Relaxed structures: N2SeS2O2

Hydrostatic pressure was applied to N2SeS2O2. The atoms and the lattice relaxed at each pressure.

N2SeS2O2 (C2/c), relaxed in r2SCAN+D3(BJ) (our DFT code):
{"group": "C2/c", "cell": {"a": 16.189, "b": 4.45, "c": 6.946, "beta": 97.93}, "sites": [["N", "8f", 0.0741, 0.0909, 0.1935], ["O", "8f", 0.1778, 0.4827, 0.0993], ["S", "8f", 0.1578, 0.1645, 0.1245], ["Se", "4e", 0, 0.3723, 0.25]]}

N2SeS2O2 (C2/c), relaxed in rVV10 (our DFT code):
{"group": "C2/c", "cell": {"a": 16.151, "b": 4.397, "c": 7.009, "beta": 98.48}, "sites": [["N", "8f", 0.0754, 0.0803, 0.196], ["O", "8f", 0.1808, 0.4751, 0.0934], ["S", "8f", 0.1599, 0.1496, 0.1239], ["Se", "4e", 0, 0.3751, 0.25]]}

N2SeS2O2 (C2/c), relaxed in HSE06+D3(BJ) (our DFT code):
{"group": "C2/c", "cell": {"a": 16.148, "b": 4.44, "c": 7.059, "beta": 97.92}, "sites": [["N", "8f", 0.0737, 0.0938, 0.1937], ["O", "8f", 0.179, 0.4744, 0.1018], ["S", "8f", 0.1569, 0.1597, 0.1256], ["Se", "4e", 0, 0.375, 0.25]]}

N2SeS2O2 (C2/c), relaxed in LDA (CP2K):
{"group": "C2/c", "cell": {"a": 15.785, "b": 4.252, "c": 6.773, "beta": 99.49}, "sites": [["N", "8f", 0.076, 0.0785, 0.1971], ["O", "8f", 0.1834, 0.4765, 0.0895], ["S", "8f", 0.1614, 0.1435, 0.1223], ["Se", "4e", 0, 0.3781, 0.25]]}

N2SeS2O2 (C2/c), at 0.5 GPa, relaxed in r2SCAN+D3(BJ) (our DFT code):
{"group": "C2/c", "cell": {"a": 16.102, "b": 4.404, "c": 6.813, "beta": 98.29}, "sites": [["N", "8f", 0.0743, 0.0925, 0.1924], ["O", "8f", 0.1783, 0.4896, 0.0986], ["S", "8f", 0.1584, 0.1675, 0.1233], ["Se", "4e", 0, 0.3767, 0.25]]}

N2SeS2O2 (C2/c), at 0.5 GPa, relaxed in rVV10 (our DFT code):
{"group": "C2/c", "cell": {"a": 16.078, "b": 4.356, "c": 6.899, "beta": 98.85}, "sites": [["N", "8f", 0.0756, 0.0805, 0.196], ["O", "8f", 0.181, 0.4789, 0.0909], ["S", "8f", 0.1604, 0.1504, 0.1231], ["Se", "4e", 0, 0.3781, 0.25]]}

N2SeS2O2 (C2/c), at 0.5 GPa, relaxed in HSE06+D3(BJ) (our DFT code):
{"group": "C2/c", "cell": {"a": 16.034, "b": 4.387, "c": 6.921, "beta": 98.41}, "sites": [["N", "8f", 0.0739, 0.0944, 0.1928], ["O", "8f", 0.1795, 0.4796, 0.0995], ["S", "8f", 0.1576, 0.161, 0.1238], ["Se", "4e", 0, 0.379, 0.25]]}

N2SeS2O2 (C2/c), at 1 GPa, relaxed in r2SCAN+D3(BJ) (our DFT code):
{"group": "C2/c", "cell": {"a": 16.029, "b": 4.365, "c": 6.713, "beta": 98.57}, "sites": [["N", "8f", 0.0744, 0.0932, 0.1914], ["O", "8f", 0.1786, 0.495, 0.0979], ["S", "8f", 0.1589, 0.1696, 0.1222], ["Se", "4e", 0, 0.3797, 0.25]]}

N2SeS2O2 (C2/c), at 1 GPa, relaxed in rVV10 (our DFT code):
{"group": "C2/c", "cell": {"a": 15.995, "b": 4.325, "c": 6.823, "beta": 99.26}, "sites": [["N", "8f", 0.0758, 0.0798, 0.1958], ["O", "8f", 0.1812, 0.481, 0.0889], ["S", "8f", 0.1608, 0.1499, 0.1219], ["Se", "4e", 0, 0.3796, 0.25]]}

N2SeS2O2 (C2/c), at 1 GPa, relaxed in HSE06+D3(BJ) (our DFT code):
{"group": "C2/c", "cell": {"a": 15.945, "b": 4.345, "c": 6.815, "beta": 98.78}, "sites": [["N", "8f", 0.0741, 0.0944, 0.1922], ["O", "8f", 0.18, 0.4836, 0.098], ["S", "8f", 0.1581, 0.1617, 0.1225], ["Se", "4e", 0, 0.3817, 0.25]]}

N2SeS2O2 (C2/c), at 1.5 GPa, relaxed in r2SCAN+D3(BJ) (our DFT code):
{"group": "C2/c", "cell": {"a": 15.959, "b": 4.332, "c": 6.634, "beta": 98.81}, "sites": [["N", "8f", 0.0746, 0.0922, 0.1911], ["O", "8f", 0.1789, 0.4973, 0.0962], ["S", "8f", 0.1593, 0.1693, 0.1213], ["Se", "4e", 0, 0.3809, 0.25]]}

N2SeS2O2 (C2/c), at 1.5 GPa, relaxed in rVV10 (our DFT code):
{"group": "C2/c", "cell": {"a": 15.933, "b": 4.298, "c": 6.753, "beta": 99.55}, "sites": [["N", "8f", 0.076, 0.0794, 0.1956], ["O", "8f", 0.1813, 0.4831, 0.0873], ["S", "8f", 0.1611, 0.1498, 0.1211], ["Se", "4e", 0, 0.3811, 0.25]]}

N2SeS2O2 (C2/c), at 1.5 GPa, relaxed in HSE06+D3(BJ) (our DFT code):
{"group": "C2/c", "cell": {"a": 15.871, "b": 4.311, "c": 6.728, "beta": 99.09}, "sites": [["N", "8f", 0.0742, 0.0948, 0.1917], ["O", "8f", 0.1803, 0.4877, 0.0968], ["S", "8f", 0.1586, 0.1629, 0.1214], ["Se", "4e", 0, 0.3844, 0.25]]}

N2SeS2O2 (C2/c), at 2 GPa, relaxed in r2SCAN+D3(BJ) (our DFT code):
{"group": "C2/c", "cell": {"a": 15.905, "b": 4.306, "c": 6.56, "beta": 99.01}, "sites": [["N", "8f", 0.0747, 0.0934, 0.1902], ["O", "8f", 0.179, 0.4972, 0.5965], ["S", "8f", 0.1597, 0.1722, 0.1205], ["Se", "4e", 0, 0.3837, 0.25]]}

N2SeS2O2 (C2/c), at 2 GPa, relaxed in rVV10 (our DFT code):
{"group": "C2/c", "cell": {"a": 15.878, "b": 4.273, "c": 6.692, "beta": 99.8}, "sites": [["N", "8f", 0.0761, 0.0789, 0.1956], ["O", "8f", 0.1814, 0.4849, 0.0857], ["S", "8f", 0.1614, 0.1496, 0.1206], ["Se", "4e", 0, 0.3823, 0.25]]}

N2SeS2O2 (C2/c), at 2 GPa, relaxed in HSE06+D3(BJ) (our DFT code):
{"group": "C2/c", "cell": {"a": 15.809, "b": 4.281, "c": 6.653, "beta": 99.34}, "sites": [["N", "8f", 0.0744, 0.0935, 0.191], ["O", "8f", 0.1805, 0.4891, 0.095], ["S", "8f", 0.1589, 0.162, 0.1203], ["Se", "4e", 0, 0.3852, 0.25]]}

N2SeS2O2 (C2/c), at 2 GPa, relaxed in LDA (CP2K):
{"group": "C2/c", "cell": {"a": 15.553, "b": 4.149, "c": 6.487, "beta": 100.83}, "sites": [["N", "8f", 0.0767, 0.0757, 0.1974], ["O", "8f", 0.1833, 0.484, 0.0818], ["S", "8f", 0.1626, 0.1421, 0.1192], ["Se", "4e", 0, 0.3836, 0.25]]}
